Relaxed structures: Ga5AlP2As4

In Ga5AlP2As4, one P atom in 8 (site 2 of 2) was replaced by C or Ge. All runs used one cell of 48 atoms, in which the atoms and the lattice relaxed.

Ga5AlP2As4 (P3m1), relaxed in r2SCAN:
{"group": "P3m1", "cell": {"a": 3.945, "c": 19.519}, "sites": [["Al", "1a", 0, 0, 0.8308], ["As", "1a", 0, 0, 0.0436], ["As", "1a", 0, 0, 0.7047], ["As", "1b", "1/3", "2/3", 0.213], ["As", "1b", "1/3", "2/3", 0.8741], ["Ga", "1a", 0, 0, 0.1695], ["Ga", "1a", 0, 0, 0.4998], ["Ga", "1b", "1/3", "2/3", 0], ["Ga", "1b", "1/3", "2/3", 0.3392], ["Ga", "1b", "1/3", "2/3", 0.6604], ["P", "1a", 0, 0, 0.378], ["P", "1b", "1/3", "2/3", 0.5389]]}

Ga5AlP2As4 (P3m1), relaxed in PBEsol:
{"group": "P3m1", "cell": {"a": 3.939, "c": 19.479}, "sites": [["Al", "1a", 0, 0, 0.8306], ["As", "1a", 0, 0, 0.0438], ["As", "1a", 0, 0, 0.7043], ["As", "1c", "2/3", "1/3", 0.2133], ["As", "1c", "2/3", "1/3", 0.8743], ["Ga", "1a", 0, 0, 0.1697], ["Ga", "1a", 0, 0, 0.4998], ["Ga", "1c", "2/3", "1/3", 0.0001], ["Ga", "1c", "2/3", "1/3", 0.3395], ["Ga", "1c", "2/3", "1/3", 0.66], ["P", "1a", 0, 0, 0.378], ["P", "1c", "2/3", "1/3", 0.5386]]}

Ga5AlP2As4 (P3m1), relaxed in r2SCAN+D3(BJ):
{"group": "P3m1", "cell": {"a": 3.927, "c": 19.43}, "sites": [["Al", "1a", 0, 0, 0.1692], ["As", "1a", 0, 0, 0.2953], ["As", "1a", 0, 0, 0.9563], ["As", "1b", "1/3", "2/3", 0.1258], ["As", "1b", "1/3", "2/3", 0.7869], ["Ga", "1a", 0, 0, 0.5002], ["Ga", "1a", 0, 0, 0.8305], ["Ga", "1b", "1/3", "2/3", 0.3397], ["Ga", "1b", "1/3", "2/3", 0.6608], ["Ga", "1b", "1/3", "2/3", 0], ["P", "1a", 0, 0, 0.622], ["P", "1b", "1/3", "2/3", 0.4611]]}

C substituting for P (site 2 of 2) in Ga5AlP2As4 (P3m1), 1 in 8, relaxed in r2SCAN:
{"group": "P3m1", "cell": {"a": 7.828, "c": 19.453}, "sites": [["Al", "1a", 0, 0, 0.1692], ["Al", "3d", 0.5, 0, 0.1704], ["As", "1a", 0, 0, 0.2956], ["As", "1a", 0, 0, 0.9571], ["As", "1b", "1/3", "2/3", 0.1256], ["As", "1b", "1/3", "2/3", 0.7839], ["As", "3d", 0.3283, 0.1642, 0.7828], ["As", "3d", 0.3342, 0.1671, 0.1258], ["As", "3d", 0.5002, 0.0004, 0.9539], ["As", "3d", 0.5008, 0.0015, 0.2969], ["C", "1a", 0, 0, 0.6213], ["Ga", "1a", 0, 0, 0.5166], ["Ga", "1a", 0, 0, 0.8317], ["Ga", "1b", "1/3", "2/3", 0.3417], ["Ga", "1b", "1/3", "2/3", 0.6562], ["Ga", "1b", "1/3", "2/3", 0.9989], ["Ga", "3d", 0.292, 0.146, 0.6539], ["Ga", "3d", 0.3306, 0.1653, 0.3439], ["Ga", "3d", 0.335, 0.1675, 0.9997], ["Ga", "3d", 0.5003, 0.0005, 0.5022], ["Ga", "3d", 0.5008, 0.0016, 0.8269], ["P", "1b", "1/3", "2/3", 0.4618], ["P", "3d", 0.3281, 0.164, 0.4646], ["P", "3d", 0.5014, 0.0028, 0.623]]}

C substituting for P (site 2 of 2) in Ga5AlP2As4 (P3m1), 1 in 8, relaxed in PBEsol:
{"group": "P3m1", "cell": {"a": 7.812, "c": 19.415}, "sites": [["Al", "1a", 0, 0, 0.1692], ["Al", "3d", 0.0001, 0.5001, 0.1708], ["As", "1a", 0, 0, 0.2957], ["As", "1a", 0, 0, 0.9571], ["As", "1b", "1/3", "2/3", 0.1253], ["As", "1b", "1/3", "2/3", 0.7834], ["As", "3d", 0.328, 0.164, 0.7823], ["As", "3d", 0.3345, 0.1673, 0.1256], ["As", "3d", 0.5002, 0.0004, 0.9534], ["As", "3d", 0.5008, 0.0017, 0.2974], ["C", "1a", 0, 0, 0.6212], ["Ga", "1a", 0, 0, 0.5167], ["Ga", "1a", 0, 0, 0.8318], ["Ga", "1b", "1/3", "2/3", 0.3423], ["Ga", "1b", "1/3", "2/3", 0.6556], ["Ga", "1b", "1/3", "2/3", 0.9987], ["Ga", "3d", 0.2914, 0.1457, 0.6535], ["Ga", "3d", 0.3303, 0.1651, 0.3444], ["Ga", "3d", 0.3354, 0.1677, 0.9996], ["Ga", "3d", 0.5003, 0.0006, 0.5024], ["Ga", "3d", 0.5009, 0.0018, 0.8264], ["P", "1b", "1/3", "2/3", 0.4624], ["P", "3d", 0.3277, 0.1638, 0.4651], ["P", "3d", 0.5019, 0.0038, 0.6233]]}

C substituting for P (site 2 of 2) in Ga5AlP2As4 (P3m1), 1 in 8, relaxed in r2SCAN+D3(BJ):
{"group": "P3m1", "cell": {"a": 7.79, "c": 19.369}, "sites": [["Al", "1a", 0, 0, 0.1691], ["Al", "3d", 0.5, 0, 0.1704], ["As", "1a", 0, 0, 0.2954], ["As", "1a", 0, 0, 0.957], ["As", "1b", "1/3", "2/3", 0.1254], ["As", "1b", "1/3", "2/3", 0.7839], ["As", "3d", 0.3283, 0.1642, 0.7827], ["As", "3d", 0.3343, 0.1671, 0.1257], ["As", "3d", 0.5002, 0.0004, 0.9538], ["As", "3d", 0.5008, 0.0016, 0.2969], ["C", "1a", 0, 0, 0.6213], ["Ga", "1a", 0, 0, 0.5167], ["Ga", "1a", 0, 0, 0.8318], ["Ga", "1b", "1/3", "2/3", 0.3418], ["Ga", "1b", "1/3", "2/3", 0.6562], ["Ga", "1b", "1/3", "2/3", 0.9989], ["Ga", "3d", 0.2921, 0.1461, 0.654], ["Ga", "3d", 0.3305, 0.1652, 0.344], ["Ga", "3d", 0.3352, 0.1676, 0.9997], ["Ga", "3d", 0.5003, 0.0006, 0.5023], ["Ga", "3d", 0.5009, 0.0018, 0.8269], ["P", "1b", "1/3", "2/3", 0.4619], ["P", "3d", 0.3279, 0.1639, 0.4646], ["P", "3d", 0.5016, 0.0032, 0.6231]]}

Ge substituting for P (site 2 of 2) in Ga5AlP2As4 (P3m1), 1 in 8, spin-polarized, relaxed in r2SCAN:
{"group": "P3m1", "cell": {"a": 7.897, "c": 19.609}, "sites": [["Al", "1a", 0, 0, 0.1697], ["Al", "3d", 0.0002, 0.5001, 0.169], ["As", "1a", 0, 0, 0.2952], ["As", "1a", 0, 0, 0.956], ["As", "1b", "1/3", "2/3", 0.1259], ["As", "1b", "1/3", "2/3", 0.7868], ["As", "3d", 0.0006, 0.5003, 0.9572], ["As", "3d", 0.0009, 0.5005, 0.2944], ["As", "3d", 0.333, 0.1665, 0.1258], ["As", "3d", 0.3365, 0.1683, 0.7876], ["Ga", "1a", 0, 0, 0.4985], ["Ga", "1a", 0, 0, 0.8302], ["Ga", "1b", "1/3", "2/3", 0.0011], ["Ga", "1b", "1/3", "2/3", 0.34], ["Ga", "1b", "1/3", "2/3", 0.6602], ["Ga", "3d", 0.001, 0.5005, 0.8321], ["Ga", "3d", 0.3328, 0.1664, 0.0006], ["Ga", "3d", 0.3353, 0.1676, 0.339], ["Ga", "3d", 0.3364, 0.1682, 0.662], ["Ga", "3d", 0.5007, 0.0014, 0.4999], ["Ge", "1a", 0, 0, 0.6207], ["P", "1b", "1/3", "2/3", 0.4611], ["P", "3d", 0.3346, 0.1673, 0.4592], ["P", "3d", 0.5007, 0.0014, 0.6219]]}

Ge substituting for P (site 2 of 2) in Ga5AlP2As4 (P3m1), 1 in 8, spin-polarized, relaxed in PBEsol:
{"group": "P3m1", "cell": {"a": 7.888, "c": 19.53}, "sites": [["Al", "1a", 0, 0, 0.17], ["Al", "3d", 0.0001, 0.5, 0.1692], ["As", "1a", 0, 0, 0.2959], ["As", "1a", 0, 0, 0.9557], ["As", "1b", "1/3", "2/3", 0.1259], ["As", "1b", "1/3", "2/3", 0.7866], ["As", "3d", 0.0005, 0.5002, 0.9571], ["As", "3d", 0.0011, 0.5005, 0.295], ["As", "3d", 0.3329, 0.1664, 0.1258], ["As", "3d", 0.3364, 0.1682, 0.7872], ["Ga", "1a", 0, 0, 0.4984], ["Ga", "1a", 0, 0, 0.8294], ["Ga", "1b", "1/3", "2/3", 0.0007], ["Ga", "1b", "1/3", "2/3", 0.3406], ["Ga", "1b", "1/3", "2/3", 0.6595], ["Ga", "3d", 0.0007, 0.5004, 0.8315], ["Ga", "3d", 0.3326, 0.1663, 0.0002], ["Ga", "3d", 0.3353, 0.1677, 0.3394], ["Ga", "3d", 0.3356, 0.1678, 0.6609], ["Ga", "3d", 0.5008, 0.0015, 0.5002], ["Ge", "1a", 0, 0, 0.6215], ["P", "1b", "1/3", "2/3", 0.4619], ["P", "3d", 0.3343, 0.1672, 0.4599], ["P", "3d", 0.5009, 0.0019, 0.6223]]}

Ge substituting for P (site 2 of 2) in Ga5AlP2As4 (P3m1), 1 in 8, spin-polarized, relaxed in r2SCAN+D3(BJ):
{"group": "P3m1", "cell": {"a": 7.857, "c": 19.514}, "sites": [["Al", "1a", 0, 0, 0.1698], ["Al", "3d", 0.0002, 0.5001, 0.1691], ["As", "1a", 0, 0, 0.2953], ["As", "1a", 0, 0, 0.9558], ["As", "1b", "1/3", "2/3", 0.1259], ["As", "1b", "1/3", "2/3", 0.7867], ["As", "3d", 0.0006, 0.5003, 0.9571], ["As", "3d", 0.001, 0.5005, 0.2944], ["As", "3d", 0.3329, 0.1665, 0.1257], ["As", "3d", 0.3366, 0.1683, 0.7875], ["Ga", "1a", 0, 0, 0.4984], ["Ga", "1a", 0, 0, 0.8301], ["Ga", "1b", "1/3", "2/3", 0.0011], ["Ga", "1b", "1/3", "2/3", 0.3401], ["Ga", "1b", "1/3", "2/3", 0.6602], ["Ga", "3d", 0.0011, 0.5005, 0.8321], ["Ga", "3d", 0.3327, 0.1664, 0.0006], ["Ga", "3d", 0.3353, 0.1676, 0.3391], ["Ga", "3d", 0.3365, 0.1682, 0.6619], ["Ga", "3d", 0.5007, 0.0014, 0.5], ["Ge", "1a", 0, 0, 0.6208], ["P", "1b", "1/3", "2/3", 0.4613], ["P", "3d", 0.3346, 0.1673, 0.4593], ["P", "3d", 0.5007, 0.0014, 0.622]]}
